Relaxed structures: La2NiCuO6

The outermost plane of O on both faces of a (11-20) film of La2NiCuO6 was replaced by C, N or S. The film has 40 atoms in its cell. They relaxed, at the in-plane lattice that an earlier step gave it.

A (11-20) film of La2NiCuO6, about 11 Å thick, relaxed in PBEsol:
40
Lattice="5.351 0.0012 0 -0.1841 7.6295 0 0 0 23.6689" pbc="T T F"
O 0.971 0.019 6.823
O 4.198 3.806 6.769
Cu 2.608 3.825 7.719
Ni 2.456 0.002 7.83
La 5.219 1.949 7.823
La 5.123 5.714 7.823
O 2.578 5.76 7.81
O 2.613 1.889 7.921
O 1.046 3.878 8.827
O 3.92 7.629 8.827
O 1.327 7.576 9.383
O 3.802 3.843 9.457
O -0.04 1.939 10.381
Cu 5.31 0.005 10.499
La 2.633 1.922 10.462
Ni -0.059 3.815 10.515
La 2.542 5.7 10.458
O 5.205 5.698 10.54
O 3.697 0.058 11.635
O 1.504 3.769 11.56
O 4.238 3.759 12.034
O 1.079 0.047 12.109
O 2.545 5.748 13.129
Ni 2.643 0 13.154
La 5.302 1.895 13.207
Cu 2.625 3.812 13.17
La 5.208 5.746 13.211
O 2.624 1.876 13.288
O 3.949 7.603 14.212
O 1.073 3.869 14.286
O 3.831 3.817 14.842
O 1.353 7.567 14.842
O -0.029 1.926 15.748
La 2.715 1.867 15.846
Ni 0.127 3.814 15.839
La 2.628 5.732 15.846
O 5.173 5.686 15.859
Cu 5.142 7.621 15.95
O 1.613 3.796 16.846
O 3.737 0.01 16.9

A (11-20) film of La2NiCuO6, about 11 Å thick, relaxed in r2SCAN:
40
Lattice="5.351 0.0012 0 -0.1841 7.6295 0 0 0 23.6689" pbc="T T F"
O 4.156 3.793 6.709
O 0.951 0.022 6.761
Cu 2.584 3.822 7.675
O 2.532 5.749 7.704
La 5.109 5.716 7.747
La 5.208 1.933 7.769
Ni 2.26 7.626 7.779
O 2.576 1.894 7.865
O 1.035 3.883 8.808
O 3.888 7.609 8.795
O 1.309 7.568 9.325
O 3.788 3.855 9.435
O 5.299 1.937 10.359
Cu 5.312 0.002 10.478
La 2.623 1.921 10.451
Ni -0.076 3.814 10.492
La 2.532 5.703 10.451
O 5.207 5.697 10.556
O 1.469 3.759 11.571
O 3.715 0.068 11.657
O 4.22 3.748 12.012
O 1.115 0.057 12.098
O 2.543 5.749 13.113
Ni 2.659 0.002 13.177
La -0.04 1.894 13.218
Cu 2.623 3.815 13.19
La -0.132 5.742 13.218
O 2.636 1.879 13.31
O 3.963 7.591 14.234
O 1.091 3.877 14.344
O 3.862 3.837 14.874
O 1.364 7.562 14.861
O 0.008 1.922 15.804
La 2.727 1.883 15.9
Ni 0.139 3.818 15.89
La 2.641 5.73 15.922
O -0.133 5.696 15.965
Cu 5.166 7.624 15.994
O 1.632 3.794 16.908
O 3.778 0.023 16.96

A (11-20) film of La2NiCuO6, about 11 Å thick, with N for the outermost O, spin-polarized, relaxed in PBEsol:
40
Lattice="5.351 0.0012 0 -0.1841 7.6295 0 0 0 23.133" pbc="T T F"
N 0.963 7.61 6.378
N 4.121 3.765 6.457
Cu 2.585 3.752 7.402
Ni 2.29 7.564 7.422
O 2.652 1.842 7.612
La 5.217 1.816 7.633
O 2.309 5.672 7.584
La 5.162 5.637 7.671
O 3.898 7.491 8.48
O 0.996 3.689 8.599
O 1.406 0.023 9.056
O 3.762 3.912 9.147
O 5.118 1.919 10.136
La 2.595 1.885 10.192
Ni 5.258 3.791 10.221
O -0.014 5.669 10.231
La 2.488 5.702 10.193
Cu 5.105 7.614 10.254
O 1.445 3.681 11.291
O 3.51 7.581 11.344
O 1.138 0.134 11.842
O 4.24 3.865 11.789
Ni 2.676 0.025 12.912
La -0.011 1.931 12.941
Cu 2.645 3.832 12.879
La -0.089 5.742 12.94
O 2.413 5.776 12.903
O 2.816 1.898 12.997
O 3.988 7.534 13.986
O 1.178 3.792 14.077
O 1.588 0.126 14.534
O 3.852 3.955 14.653
La 2.718 2.001 15.5
O 5.283 1.975 15.521
O 0.091 5.773 15.549
La 2.588 5.809 15.462
Cu -0.002 0.064 15.731
Ni 0.11 3.881 15.711
N 3.813 0.052 16.676
N 1.436 3.835 16.755

A (11-20) film of La2NiCuO6, about 11 Å thick, with N for the outermost O, spin-polarized, relaxed in r2SCAN (doubtful):
40
Lattice="5.351 0.0012 0 -0.1841 7.6295 0 0 0 23.133" pbc="T T F"
N 1.259 0.009 6.268
N 4.22 3.785 6.36
Cu 2.653 3.754 7.336
Ni 2.378 7.57 7.38
O 2.73 1.856 7.545
O 2.371 5.678 7.477
La 5.281 1.856 7.6
La -0.124 5.619 7.616
O 3.968 7.486 8.44
O 1.096 3.706 8.578
O 1.473 0.021 9.013
O 3.834 3.917 9.088
O 5.154 1.918 10.108
La 2.63 1.894 10.183
Ni -0.063 3.795 10.215
O 0.02 5.674 10.225
La 2.532 5.685 10.184
Cu 5.143 7.612 10.208
O 1.451 3.668 11.317
O 3.579 7.572 11.349
O 1.132 0.147 11.816
O 4.172 3.874 11.784
Ni 2.647 0.021 12.918
La -0.046 1.921 12.95
Cu 2.608 3.834 12.925
La -0.133 5.76 12.95
O 2.379 5.771 12.909
O 2.781 1.898 13.025
O 3.916 7.529 14.045
O 1.111 3.795 14.12
O 1.487 0.11 14.555
O 3.782 3.96 14.693
La 2.653 1.96 15.533
La 2.523 5.826 15.517
O 5.205 1.96 15.588
O 0.029 5.767 15.656
Cu 5.282 0.062 15.797
Ni 0.022 3.875 15.753
N 3.715 0.032 16.773
N 1.325 3.806 16.865

A (11-20) film of La2NiCuO6, about 11 Å thick, with S for the outermost O, relaxed in PBEsol:
40
Lattice="5.351 0.0012 0 -0.1841 7.6295 0 0 0 23.133" pbc="T T F"
S 4.037 3.826 5.817
S 1.181 0.038 5.85
Cu 2.544 3.853 7.386
Ni 2.556 0.03 7.47
O 2.607 5.78 7.631
O 2.52 1.923 7.689
La 5.267 1.97 7.653
La 5.136 5.766 7.66
O 4.134 0.079 8.598
O 1.027 3.938 8.624
O 1.268 7.572 8.991
O 3.828 3.798 9.104
Cu 5.328 0.012 10.233
La 2.625 1.949 10.211
O 0.064 1.953 10.182
Ni -0.07 3.826 10.233
La 2.532 5.74 10.191
O 5.105 5.703 10.259
O 1.476 3.869 11.309
O 3.717 0.11 11.383
O 4.218 3.706 11.75
O 0.923 7.576 11.824
La -0.041 1.866 12.922
Cu 2.607 3.804 12.9
La -0.132 5.704 12.942
O 2.645 5.743 12.874
Ni 2.469 7.619 12.9
O 2.519 1.863 12.951
O 4.106 0.019 14.029
O 1.132 3.873 14.142
O 3.801 3.737 14.535
O 1.373 7.507 14.509
O 0.063 1.892 15.444
La 2.667 1.847 15.48
La 2.614 5.68 15.473
O 5.144 5.666 15.502
Ni 0.028 3.785 15.663
Cu -0.144 7.592 15.747
S 1.402 3.777 17.283
S 3.713 7.62 17.316

A (11-20) film of La2NiCuO6, about 11 Å thick, with S for the outermost O, relaxed in r2SCAN:
40
Lattice="5.351 0.0012 0 -0.1841 7.6295 0 0 0 23.133" pbc="T T F"
S 4.024 3.795 5.745
S 1.172 0.007 5.792
Cu 2.538 3.805 7.337
Ni 2.378 7.622 7.429
O 2.631 1.89 7.626
La 5.244 1.907 7.591
O 2.518 5.726 7.581
La 5.157 5.706 7.607
O 1.034 3.818 8.603
O 3.941 7.602 8.581
O 1.272 7.609 8.939
O 3.827 3.843 9.098
La 2.631 1.915 10.195
O 5.28 1.935 10.167
Ni -0.07 3.81 10.22
O -0.095 5.689 10.244
La 2.534 5.701 10.179
Cu 5.153 7.628 10.212
O 1.461 3.765 11.316
O 3.729 0.017 11.402
O 4.206 3.8 11.731
O 1.123 0.05 11.817
Ni 2.654 0.005 12.913
La 5.304 1.902 12.938
Cu 2.598 3.818 12.921
O 2.495 5.755 12.889
O 2.655 1.882 12.966
La -0.135 5.743 12.954
O 3.923 7.603 14.035
O 1.128 3.835 14.194
O 1.365 7.627 14.53
O 3.809 3.844 14.552
La 2.691 1.909 15.542
O 5.304 1.926 15.507
La 2.593 5.74 15.526
O -0.118 5.719 15.552
Ni 0.022 3.823 15.704
Cu 0.046 0.01 15.797
S 1.412 3.808 17.341
S 3.911 0.021 17.388
